Relaxed structures: SnPtS4

Biaxial strain was applied to SnPtS4 in the (001) plane. Positive strain is tensile. Indices refer to the conventional cell of the ordered crystal (P2/m). On the hexagonal axes of the simpler crystal in which Sn and Pt aren't told apart, (001) is of the type {10-10}. The atoms and the rest of the lattice relaxed, so that the only stress is the imposed one.

SnPtS4 (P2/m), -0.75% biaxial strain in the (001) plane, relaxed in PBE+D3(BJ) (VASP):
{"group": "P2/m", "cell": {"a": 5.26, "b": 3.601, "c": 6.271, "beta": 91.05}, "sites": [["Pt", "1a", 0, 0, 0], ["S", "2m", 0.2675, 0, 0.315], ["S", "2n", 0.2437, 0.5, 0.8555], ["Sn", "1f", 0, 0.5, 0.5]]}

SnPtS4 (P2/m), -1.5% biaxial strain in the (001) plane, relaxed in PBE+D3(BJ) (VASP):
{"group": "P2/m", "cell": {"a": 5.221, "b": 3.574, "c": 6.293, "beta": 91.31}, "sites": [["Pt", "1a", 0, 0, 0], ["S", "2m", 0.2697, 0, 0.3151], ["S", "2n", 0.246, 0.5, 0.8551], ["Sn", "1f", 0, 0.5, 0.5]]}

SnPtS4 (P2/m), -2.25% biaxial strain in the (001) plane, relaxed in PBE+D3(BJ) (VASP):
{"group": "P2/m", "cell": {"a": 5.181, "b": 3.547, "c": 6.316, "beta": 91.59}, "sites": [["Pt", "1a", 0, 0, 0], ["S", "2m", 0.2719, 0, 0.3153], ["S", "2n", 0.2483, 0.5, 0.8548], ["Sn", "1f", 0, 0.5, 0.5]]}

SnPtS4 (P2/m), -2.25% biaxial strain in the (001) plane, other dimensions held, relaxed in PBE+D3(BJ) (VASP):
{"group": "P2/m", "cell": {"a": 5.181, "b": 3.547, "c": 6.251, "beta": 90.76}, "sites": [["Pt", "1a", 0, 0, 0], ["S", "2m", 0.2729, 0, 0.3136], ["S", "2n", 0.2497, 0.5, 0.8529], ["Sn", "1f", 0, 0.5, 0.5]]}
